Relaxed structures: LuAuSn

Hydrostatic pressure was applied to LuAuSn. The atoms and the lattice relaxed at each pressure.

LuAuSn (P63mc), at 1.5 GPa, relaxed in PBEsol (GPAW):
{"group": "P6_3mc", "cell": {"a": 4.58, "c": 7.17}, "sites": [["Au", "2b", "1/3", "2/3", 0.301], ["Lu", "2a", 0, 0, 0.4711], ["Sn", "2b", "1/3", "2/3", 0.6978]]}

LuAuSn (P63mc), at 3 GPa, relaxed in PBEsol (GPAW):
{"group": "P6_3mc", "cell": {"a": 4.564, "c": 7.113}, "sites": [["Au", "2b", "1/3", "2/3", 0.2996], ["Lu", "2a", 0, 0, 0.4721], ["Sn", "2b", "1/3", "2/3", 0.6982]]}

LuAuSn (P63mc), at 4.5 GPa, relaxed in PBEsol (GPAW):
{"group": "P6_3mc", "cell": {"a": 4.549, "c": 7.06}, "sites": [["Au", "2b", "1/3", "2/3", 0.2984], ["Lu", "2a", 0, 0, 0.473], ["Sn", "2b", "1/3", "2/3", 0.6986]]}

LuAuSn (P63mc), at 6 GPa, relaxed in PBEsol (GPAW):
{"group": "P6_3mc", "cell": {"a": 4.536, "c": 7.009}, "sites": [["Au", "2b", "1/3", "2/3", 0.2971], ["Lu", "2a", 0, 0, 0.4738], ["Sn", "2b", "1/3", "2/3", 0.6991]]}
